Relaxed structures: B2NP

Biaxial strain was applied to B2NP in the (11-20) plane. Positive strain is tensile. Indices refer to the conventional cell of the ordered crystal (P3m1). The atoms and the rest of the lattice relaxed, so that the only stress is the imposed one.

B2NP (P3m1), relaxed in WC (SIESTA):
{"group": "P3m1", "cell": {"a": 2.891, "c": 4.876}, "sites": [["B", "1a", 0, 0, 0.0407], ["B", "1b", "1/3", "2/3", 0.467], ["N", "1a", 0, 0, 0.3679], ["P", "1b", "1/3", "2/3", 0.8743]]}

B2NP (P3m1), -1.5% biaxial strain in the (11-20) plane, relaxed in r2SCAN (VASP):
{"group": "Cm", "cell": {"a": 4.931, "b": 2.905, "c": 4.784, "beta": 90.0}, "sites": [["B", "2a", 0.1666, 0.5, 0.0373], ["B", "2a", 0.4974, 0.5, 0.4695], ["N", "2a", 0.1673, 0.5, 0.368], ["P", "2a", 0.002, 0, 0.8752]]}

B2NP (P3m1), -1.5% biaxial strain in the (11-20) plane, relaxed in PBEsol (Quantum ESPRESSO):
{"group": "Cm", "cell": {"a": 4.907, "b": 2.891, "c": 4.78, "beta": 90.0}, "sites": [["B", "2a", 0.1665, 0.5, 0.0397], ["B", "2a", 0.4977, 0.5, 0.4677], ["N", "2a", 0.1669, 0.5, 0.3687], ["P", "2a", 0.0022, 0, 0.874]]}

B2NP (P3m1), -1.5% biaxial strain in the (11-20) plane, relaxed in WC (SIESTA):
{"group": "Cm", "cell": {"a": 4.932, "b": 2.905, "c": 4.803, "beta": 90.0}, "sites": [["B", "2a", 0.1665, 0.5, 0.0405], ["B", "2a", 0.4979, 0.5, 0.4667], ["N", "2a", 0.1667, 0.5, 0.369], ["P", "2a", 0.0022, 0, 0.8738]]}

B2NP (P3m1), +1.5% biaxial strain in the (11-20) plane, relaxed in r2SCAN (VASP):
{"group": "Cm", "cell": {"a": 5.081, "b": 2.876, "c": 4.93, "beta": 90.0}, "sites": [["B", "2a", 0.3334, 0, 0.9624], ["B", "2a", 0.4964, 0.5, 0.5304], ["N", "2a", 0.3351, 0, 0.6338], ["P", "2a", 0.0018, 0, 0.1235]]}

B2NP (P3m1), +1.5% biaxial strain in the (11-20) plane, relaxed in PBEsol (Quantum ESPRESSO):
{"group": "Cm", "cell": {"a": 5.056, "b": 2.862, "c": 4.926, "beta": 90.0}, "sites": [["B", "2a", 0.3333, 0, 0.9599], ["B", "2a", 0.497, 0.5, 0.5321], ["N", "2a", 0.3345, 0, 0.6333], ["P", "2a", 0.0018, 0, 0.1247]]}

B2NP (P3m1), +1.5% biaxial strain in the (11-20) plane, relaxed in WC (SIESTA):
{"group": "Cm", "cell": {"a": 5.082, "b": 2.878, "c": 4.949, "beta": 90.0}, "sites": [["B", "2a", 0.3332, 0, 0.9592], ["B", "2a", 0.4973, 0.5, 0.5328], ["N", "2a", 0.3343, 0, 0.6331], ["P", "2a", 0.0019, 0, 0.125]]}

B2NP (P3m1), +3% biaxial strain in the (11-20) plane, relaxed in r2SCAN (VASP):
{"group": "Cm", "cell": {"a": 5.156, "b": 2.859, "c": 5.003, "beta": 90.0}, "sites": [["B", "2a", 0.3338, 0, 0.9622], ["B", "2a", 0.4909, 0.5, 0.5304], ["N", "2a", 0.3385, 0, 0.6347], ["P", "2a", 0.0035, 0, 0.1227]]}

B2NP (P3m1), +3% biaxial strain in the (11-20) plane, relaxed in PBEsol (Quantum ESPRESSO):
{"group": "Cm", "cell": {"a": 5.131, "b": 2.848, "c": 4.999, "beta": 90.0}, "sites": [["B", "2a", 0.3334, 0, 0.9598], ["B", "2a", 0.4929, 0.5, 0.5321], ["N", "2a", 0.3369, 0, 0.6343], ["P", "2a", 0.0035, 0, 0.1238]]}

B2NP (P3m1), +3% biaxial strain in the (11-20) plane, relaxed in WC (SIESTA):
{"group": "Cm", "cell": {"a": 5.157, "b": 2.864, "c": 5.022, "beta": 90.0}, "sites": [["B", "2a", 0.3334, 0, 0.9591], ["B", "2a", 0.4935, 0.5, 0.5327], ["N", "2a", 0.3363, 0, 0.6341], ["P", "2a", 0.0035, 0, 0.1242]]}

B2NP (P3m1), +3% biaxial strain in the (11-20) plane, other dimensions held, relaxed in r2SCAN (VASP):
{"group": "Cm", "cell": {"a": 5.156, "b": 2.89, "c": 5.003, "beta": 90.0}, "sites": [["B", "2a", 0.3338, 0, 0.9627], ["B", "2a", 0.4932, 0.5, 0.5302], ["N", "2a", 0.3371, 0, 0.6348], ["P", "2a", 0.0026, 0, 0.1223]]}

B2NP (P3m1), +3% biaxial strain in the (11-20) plane, other dimensions held, relaxed in PBEsol (Quantum ESPRESSO):
{"group": "Cm", "cell": {"a": 5.131, "b": 2.876, "c": 4.999, "beta": 90.0}, "sites": [["B", "2a", 0.3334, 0, 0.9602], ["B", "2a", 0.4945, 0.5, 0.532], ["N", "2a", 0.3361, 0, 0.6343], ["P", "2a", 0.0027, 0, 0.1234]]}

B2NP (P3m1), +3% biaxial strain in the (11-20) plane, other dimensions held, relaxed in WC (SIESTA):
{"group": "Cm", "cell": {"a": 5.157, "b": 2.891, "c": 5.022, "beta": 90.0}, "sites": [["B", "2a", 0.3335, 0, 0.9595], ["B", "2a", 0.4947, 0.5, 0.5325], ["N", "2a", 0.3357, 0, 0.6341], ["P", "2a", 0.0028, 0, 0.1239]]}
